Relaxed structures: Ca2RuZn3

In Ca2RuZn3, one Ca atom in 8 was replaced by Na, Sr or Zr. All runs used one cell of 24 atoms, in which the atoms and the lattice relaxed.

Ca2RuZn3 (R-3m), relaxed in BEEF-vdW (VASP):
{"group": "R-3m", "cell": {"a": 5.537, "c": 13.249}, "sites": [["Ca", "6c", 0, 0, 0.3718], ["Ru", "3a", 0, 0, 0], ["Zn", "9d", 0, 0.5, 0.5]]}

Ca2RuZn3 (R-3m), relaxed in r2SCAN+rVV10+SOC (our DFT code):
{"group": "R-3m", "cell": {"a": 5.412, "c": 13.023}, "sites": [["Ca", "6c", 0, 0, 0.3722], ["Ru", "3a", 0, 0, 0], ["Zn", "9d", 0, 0.5, 0.5]]}

Ca2RuZn3 (R-3m), relaxed in HSE06 (our DFT code):
{"group": "R-3m", "cell": {"a": 5.503, "c": 13.12}, "sites": [["Ca", "6c", 0, 0, 0.3716], ["Ru", "3a", 0, 0, 0], ["Zn", "9d", 0, 0.5, 0.5]]}

Na substituting for Ca in Ca2RuZn3 (R-3m), 1 in 8, relaxed in r2SCAN (our DFT code):
{"group": "R3m", "cell": {"a": 10.976, "c": 12.771}, "sites": [["Ca", "3a", 0, 0, 0.6184], ["Ca", "9b", 0.0012, 0.5006, 0.3723], ["Ca", "9b", 0.1708, 0.3415, 0.9636], ["Na", "3a", 0, 0, 0.371], ["Ru", "3a", 0, 0, 0.0021], ["Ru", "9b", 0.1689, 0.3379, 0.3328], ["Zn", "9b", 0.0832, 0.1663, 0.1683], ["Zn", "9b", 0.164, 0.082, 0.8333], ["Zn", "18c", 0.0022, 0.2515, 0.4996]]}

Na substituting for Ca in Ca2RuZn3 (R-3m), 1 in 8, relaxed in PBEsol (our DFT code):
{"group": "R3m", "cell": {"a": 10.865, "c": 12.722}, "sites": [["Ca", "3a", 0, 0, 0.619], ["Ca", "9b", 0.0011, 0.5006, 0.3724], ["Ca", "9b", 0.1707, 0.3413, 0.9632], ["Na", "3a", 0, 0, 0.3714], ["Ru", "3a", 0, 0, 0.0017], ["Ru", "9b", 0.1689, 0.3377, 0.3329], ["Zn", "9b", 0.0832, 0.1665, 0.1681], ["Zn", "9b", 0.1643, 0.0821, 0.8333], ["Zn", "18c", 0.002, 0.2514, 0.4997]]}

Na substituting for Ca in Ca2RuZn3 (R-3m), 1 in 8, relaxed in BEEF-vdW (VASP):
{"group": "R3m", "cell": {"a": 11.154, "c": 13.015}, "sites": [["Ca", "3a", 0, 0, 0.6197], ["Ca", "9b", 0.0012, 0.5006, 0.3718], ["Ca", "9b", 0.1708, 0.3416, 0.9636], ["Na", "3a", 0, 0, 0.3724], ["Ru", "3a", 0, 0, 0.0017], ["Ru", "9b", 0.1691, 0.3383, 0.3327], ["Zn", "9b", 0.0833, 0.1665, 0.1681], ["Zn", "9b", 0.1643, 0.0822, 0.8333], ["Zn", "18c", 0.002, 0.2516, 0.4996]]}

Na substituting for Ca in Ca2RuZn3 (R-3m), 1 in 8, relaxed in r2SCAN+rVV10+SOC (our DFT code):
{"group": "R3m", "cell": {"a": 10.913, "c": 12.743}, "sites": [["Ca", "3a", 0, 0, 0.6183], ["Ca", "9b", 0.0012, 0.5006, 0.3725], ["Ca", "9b", 0.1707, 0.3414, 0.9633], ["Na", "3a", 0, 0, 0.3712], ["Ru", "3a", 0, 0, 0.0019], ["Ru", "9b", 0.1688, 0.3375, 0.3329], ["Zn", "9b", 0.0831, 0.1662, 0.1684], ["Zn", "9b", 0.1641, 0.0821, 0.8333], ["Zn", "18c", 0.002, 0.2513, 0.4996]]}

Na substituting for Ca in Ca2RuZn3 (R-3m), 1 in 8, relaxed in HSE06 (our DFT code):
{"group": "R3m", "cell": {"a": 11.144, "c": 12.738}, "sites": [["Ca", "3a", 0, 0, 0.6181], ["Ca", "9b", 0.0012, 0.5006, 0.3717], ["Ca", "9b", 0.1708, 0.3416, 0.9641], ["Na", "3a", 0, 0, 0.3703], ["Ru", "3a", 0, 0, 0.0025], ["Ru", "9b", 0.169, 0.3381, 0.3329], ["Zn", "9b", 0.0831, 0.1663, 0.1689], ["Zn", "9b", 0.1638, 0.0819, 0.8331], ["Zn", "18c", 0.0021, 0.2514, 0.4996]]}

Sr substituting for Ca in Ca2RuZn3 (R-3m), 1 in 8, relaxed in r2SCAN (our DFT code):
{"group": "R3m", "cell": {"a": 10.953, "c": 13.07}, "sites": [["Ca", "3a", 0, 0, 0.6309], ["Ca", "9b", 0.002, 0.501, 0.6273], ["Ca", "9b", 0.1668, 0.3335, 0.7052], ["Ru", "3a", 0, 0, 0.0005], ["Ru", "9b", 0.1691, 0.3382, 0.3328], ["Sr", "3a", 0, 0, 0.3743], ["Zn", "9b", 0.0847, 0.1695, 0.1646], ["Zn", "9b", 0.1663, 0.0832, 0.8339], ["Zn", "18c", 0.0011, 0.2534, 0.5005]]}

Sr substituting for Ca in Ca2RuZn3 (R-3m), 1 in 8, relaxed in PBEsol (our DFT code):
{"group": "R3m", "cell": {"a": 10.858, "c": 12.962}, "sites": [["Ca", "3a", 0, 0, 0.6305], ["Ca", "9b", 0.0018, 0.5009, 0.6272], ["Ca", "9b", 0.1668, 0.3336, 0.7054], ["Ru", "3a", 0, 0, 0.0002], ["Ru", "9b", 0.1688, 0.3377, 0.3328], ["Sr", "3a", 0, 0, 0.3744], ["Zn", "9b", 0.0845, 0.169, 0.1647], ["Zn", "9b", 0.1663, 0.0832, 0.8338], ["Zn", "18c", 0.0011, 0.2532, 0.5005]]}

Sr substituting for Ca in Ca2RuZn3 (R-3m), 1 in 8, relaxed in BEEF-vdW (VASP):
{"group": "R3m", "cell": {"a": 11.151, "c": 13.266}, "sites": [["Ca", "3a", 0, 0, 0.6312], ["Ca", "9b", 0.0023, 0.5012, 0.6276], ["Ca", "9b", 0.1667, 0.3333, 0.7049], ["Ru", "3a", 0, 0, 0.0001], ["Ru", "9b", 0.169, 0.338, 0.3328], ["Sr", "3a", 0, 0, 0.3743], ["Zn", "9b", 0.0844, 0.1687, 0.1648], ["Zn", "9b", 0.1664, 0.0832, 0.8339], ["Zn", "18c", 0.0009, 0.2529, 0.5004]]}

Sr substituting for Ca in Ca2RuZn3 (R-3m), 1 in 8, relaxed in r2SCAN+rVV10+SOC (our DFT code):
{"group": "R3m", "cell": {"a": 10.889, "c": 13.041}, "sites": [["Ca", "3a", 0, 0, 0.6307], ["Ca", "9b", 0.0018, 0.5009, 0.6271], ["Ca", "9b", 0.1668, 0.3337, 0.7054], ["Ru", "3a", 0, 0, 0.0003], ["Ru", "9b", 0.169, 0.338, 0.3329], ["Sr", "3a", 0, 0, 0.3744], ["Zn", "9b", 0.0847, 0.1694, 0.1645], ["Zn", "9b", 0.1664, 0.0832, 0.8338], ["Zn", "18c", 0.0011, 0.2534, 0.5006]]}

Sr substituting for Ca in Ca2RuZn3 (R-3m), 1 in 8, relaxed in HSE06 (our DFT code):
{"group": "R3m", "cell": {"a": 11.078, "c": 13.13}, "sites": [["Ca", "3a", 0, 0, 0.6317], ["Ca", "9b", 0.0023, 0.5012, 0.6277], ["Ca", "9b", 0.1667, 0.3334, 0.7047], ["Ru", "3a", 0, 0, 0.0002], ["Ru", "9b", 0.1692, 0.3384, 0.3328], ["Sr", "3a", 0, 0, 0.3744], ["Zn", "9b", 0.0844, 0.1688, 0.1648], ["Zn", "9b", 0.1665, 0.0832, 0.8338], ["Zn", "18c", 0.0008, 0.2528, 0.5004]]}

Zr substituting for Ca in Ca2RuZn3 (R-3m), 1 in 8, relaxed in r2SCAN (our DFT code):
{"group": "R3m", "cell": {"a": 10.71, "c": 13.191}, "sites": [["Ca", "3a", 0, 0, 0.6275], ["Ca", "9b", 0.0028, 0.5014, 0.6283], ["Ca", "9b", 0.1674, 0.3349, 0.7059], ["Ru", "3a", 0, 0, 0.9976], ["Ru", "9b", 0.0185, 0.5092, 0.0011], ["Zn", "9b", 0.0806, 0.1613, 0.1682], ["Zn", "9b", 0.17, 0.085, 0.8313], ["Zn", "18c", 0.0896, 0.4189, 0.1672], ["Zr", "3a", 0, 0, 0.3678]]}

Zr substituting for Ca in Ca2RuZn3 (R-3m), 1 in 8, relaxed in PBEsol (our DFT code):
{"group": "R3m", "cell": {"a": 10.629, "c": 13.066}, "sites": [["Ca", "3a", 0, 0, 0.6273], ["Ca", "9b", 0.0027, 0.5014, 0.628], ["Ca", "9b", 0.1674, 0.3349, 0.7061], ["Ru", "3a", 0, 0, 0.9975], ["Ru", "9b", 0.0182, 0.5091, 0.0012], ["Zn", "9b", 0.0808, 0.1616, 0.168], ["Zn", "9b", 0.17, 0.085, 0.8312], ["Zn", "18c", 0.0895, 0.4189, 0.1673], ["Zr", "3a", 0, 0, 0.368]]}

Zr substituting for Ca in Ca2RuZn3 (R-3m), 1 in 8, relaxed in BEEF-vdW (VASP):
{"group": "R3m", "cell": {"a": 10.899, "c": 13.368}, "sites": [["Ca", "3a", 0, 0, 0.6261], ["Ca", "9b", 0.0015, 0.5007, 0.6285], ["Ca", "9b", 0.1676, 0.3352, 0.7058], ["Ru", "3a", 0, 0, 0.9981], ["Ru", "9b", 0.0198, 0.5099, 0.0012], ["Zn", "9b", 0.0808, 0.1615, 0.1679], ["Zn", "9b", 0.1695, 0.0847, 0.8312], ["Zn", "18c", 0.0894, 0.419, 0.1673], ["Zr", "3a", 0, 0, 0.3677]]}

Zr substituting for Ca in Ca2RuZn3 (R-3m), 1 in 8, relaxed in r2SCAN+rVV10+SOC (our DFT code):
{"group": "R3m", "cell": {"a": 10.656, "c": 13.149}, "sites": [["Ca", "3a", 0, 0, 0.6276], ["Ca", "9b", 0.003, 0.5015, 0.6281], ["Ca", "9b", 0.1674, 0.3348, 0.706], ["Ru", "3a", 0, 0, 0.9976], ["Ru", "9b", 0.018, 0.509, 0.001], ["Zn", "9b", 0.0807, 0.1615, 0.1681], ["Zn", "9b", 0.17, 0.085, 0.8313], ["Zn", "18c", 0.0894, 0.4189, 0.1672], ["Zr", "3a", 0, 0, 0.3681]]}

Zr substituting for Ca in Ca2RuZn3 (R-3m), 1 in 8, relaxed in HSE06 (our DFT code):
{"group": "R3m", "cell": {"a": 10.797, "c": 13.326}, "sites": [["Ca", "3a", 0, 0, 0.6268], ["Ca", "9b", 0.0027, 0.5013, 0.629], ["Ca", "9b", 0.1678, 0.3357, 0.7057], ["Ru", "3a", 0, 0, 0.9988], ["Ru", "9b", 0.0232, 0.5116, 0.0012], ["Zn", "9b", 0.0807, 0.1613, 0.168], ["Zn", "9b", 0.1691, 0.0846, 0.8313], ["Zn", "18c", 0.0893, 0.4187, 0.1673], ["Zr", "3a", 0, 0, 0.3652]]}
